Relaxed structures: PbSnSTe

In PbSnSTe, every Sn atom was replaced by Ge, Cd or Hg. Each began in the structure of PbSnSTe, and the atoms and the lattice relaxed within its symmetry.

PbGeSTe (Pmm2), held on the lattice of PbSnSTe, relaxed in PBEsol:
{"group": "Pmm2", "cell": {"a": 4.314, "b": 6.136, "c": 4.408}, "sites": [["Ge", "1a", 0, 0, 0.2626], ["Pb", "1d", 0.5, 0.5, 0.8273], ["S", "1b", 0, 0.5, 0.238], ["Te", "1c", 0.5, 0, 0.6721]]}
